Relaxed structures: NiIn3

In NiIn3, every Ni atom was replaced by Co, Pd, Ag or Au. Each began in the structure of NiIn3, and the atoms and the lattice relaxed within its symmetry.

NiIn3 (P63/mmc), unstable to distortion according to a learned potential, relaxed in r2SCAN:
{"group": "P6_3/mmc", "cell": {"a": 8.663, "c": 2.896}, "sites": [["In", "6h", 0.1898, 0.3796, 0.25], ["Ni", "2d", "1/3", "2/3", 0.75]]}

CoIn3 (P63/mmc), unstable to distortion according to a learned potential, relaxed in r2SCAN:
{"group": "P6_3/mmc", "cell": {"a": 8.725, "c": 2.864}, "sites": [["Co", "2d", "1/3", "2/3", 0.75], ["In", "6h", 0.1916, 0.3831, 0.25]]}

PdIn3 (P63/mmc), unstable to distortion according to a learned potential, relaxed in PBEsol:
{"group": "P6_3/mmc", "cell": {"a": 8.723, "c": 2.981}, "sites": [["In", "6h", 0.1832, 0.3664, 0.25], ["Pd", "2d", "1/3", "2/3", 0.75]]}

PdIn3 (P63/mmc), unstable to distortion according to a learned potential, relaxed in r2SCAN:
{"group": "P6_3/mmc", "cell": {"a": 8.825, "c": 2.982}, "sites": [["In", "6h", 0.1837, 0.3673, 0.25], ["Pd", "2d", "1/3", "2/3", 0.75]]}

AgIn3 (P63/mmc), relaxed in PBEsol:
{"group": "P6_3/mmc", "cell": {"a": 8.959, "c": 3.014}, "sites": [["Ag", "2d", "1/3", "2/3", 0.75], ["In", "6h", 0.1767, 0.3535, 0.25]]}

AgIn3 (P63/mmc), relaxed in r2SCAN:
{"group": "P6_3/mmc", "cell": {"a": 9.072, "c": 3.02}, "sites": [["Ag", "2d", "1/3", "2/3", 0.75], ["In", "6h", 0.1763, 0.3526, 0.25]]}

AuIn3 (P63/mmc), unstable to distortion according to a learned potential, relaxed in PBEsol:
{"group": "P6_3/mmc", "cell": {"a": 8.792, "c": 3.113}, "sites": [["Au", "2d", "1/3", "2/3", 0.75], ["In", "6h", 0.1781, 0.3561, 0.25]]}

AuIn3 (P63/mmc), unstable to distortion according to a learned potential, relaxed in r2SCAN:
{"group": "P6_3/mmc", "cell": {"a": 8.899, "c": 3.112}, "sites": [["Au", "2d", "1/3", "2/3", 0.75], ["In", "6h", 0.1782, 0.3564, 0.25]]}

AuIn3 (P63/mmc), held on the lattice of NiIn3, relaxed in PBEsol:
{"group": "P6_3/mmc", "cell": {"a": 8.565, "c": 2.899}, "sites": [["Au", "2d", "1/3", "2/3", 0.75], ["In", "6h", 0.1744, 0.3489, 0.25]]}

AuIn3 (P63/mmc), held on the lattice of NiIn3, relaxed in r2SCAN:
{"group": "P6_3/mmc", "cell": {"a": 8.663, "c": 2.896}, "sites": [["Au", "2d", "1/3", "2/3", 0.75], ["In", "6h", 0.1746, 0.3491, 0.25]]}
